Relaxed structures: In2AsP

In In2AsP, a fraction x of the As atoms was replaced by Sb. Every composition used one cell of 12 atoms with 3 of these sites, and the atoms and the lattice relaxed.

In2AsP (P3m1), relaxed in r2SCAN+rVV10 (our DFT code):
{"group": "P3m1", "cell": {"a": 4.22, "c": 6.941}, "sites": [["As", "1c", "2/3", "1/3", 0.8733], ["In", "1b", "1/3", "2/3", 0.0073], ["In", "1c", "2/3", "1/3", 0.4936], ["P", "1b", "1/3", "2/3", 0.3757]]}

In2AsP (P3m1), relaxed in WC (SIESTA):
{"group": "P3m1", "cell": {"a": 4.241, "c": 6.965}, "sites": [["As", "1c", "2/3", "1/3", 0.8734], ["In", "1b", "1/3", "2/3", 0.0074], ["In", "1c", "2/3", "1/3", 0.4933], ["P", "1b", "1/3", "2/3", 0.3759]]}

In6SbAs2P3 (P31m), relaxed in PBE (our DFT code):
{"group": "P31m", "cell": {"a": 7.508, "c": 7.135}, "sites": [["As", "2b", "1/3", "2/3", 0.873], ["In", "1a", 0, 0, 0.4743], ["In", "2b", "1/3", "2/3", 0.4954], ["In", "3c", 0, 0.3496, 0.0128], ["P", "3c", 0, 0.3379, 0.376], ["Sb", "1a", 0, 0, 0.8727]]}

In6SbAs2P3 (P31m), relaxed in r2SCAN+rVV10 (our DFT code):
{"group": "P31m", "cell": {"a": 7.394, "c": 7.031}, "sites": [["As", "2b", "1/3", "2/3", 0.1273], ["In", "1a", 0, 0, 0.5258], ["In", "2b", "1/3", "2/3", 0.5036], ["In", "3c", 0, 0.6501, 0.9876], ["P", "3c", 0, 0.6619, 0.6239], ["Sb", "1a", 0, 0, 0.1278]]}

In6SbAs2P3 (P31m), relaxed in WC (SIESTA):
{"group": "P31m", "cell": {"a": 7.429, "c": 7.059}, "sites": [["As", "2b", "1/3", "2/3", 0.1273], ["In", "1a", 0, 0, 0.5258], ["In", "2b", "1/3", "2/3", 0.5041], ["In", "3c", 0, 0.6507, 0.9874], ["P", "3c", 0, 0.6621, 0.6238], ["Sb", "1a", 0, 0, 0.1278]]}

In6Sb2AsP3 (P31m), relaxed in PBE (our DFT code):
{"group": "P31m", "cell": {"a": 7.597, "c": 7.231}, "sites": [["As", "1a", 0, 0, 0.8722], ["In", "1a", 0, 0, 0.4975], ["In", "2b", "1/3", "2/3", 0.4772], ["In", "3c", 0, 0.3174, 0.0178], ["P", "3c", 0, 0.3288, 0.3761], ["Sb", "2b", "1/3", "2/3", 0.8721]]}

In2SbP (P3m1), relaxed in r2SCAN+rVV10 (our DFT code):
{"group": "P3m1", "cell": {"a": 4.37, "c": 7.231}, "sites": [["In", "1b", "1/3", "2/3", 0.52], ["In", "1c", "2/3", "1/3", 0.9769], ["P", "1c", "2/3", "1/3", 0.6235], ["Sb", "1b", "1/3", "2/3", 0.1296]]}

In2SbP (P3m1), relaxed in WC (SIESTA):
{"group": "P3m1", "cell": {"a": 4.388, "c": 7.249}, "sites": [["In", "1b", "1/3", "2/3", 0.5205], ["In", "1c", "2/3", "1/3", 0.9769], ["P", "1c", "2/3", "1/3", 0.623], ["Sb", "1b", "1/3", "2/3", 0.1296]]}
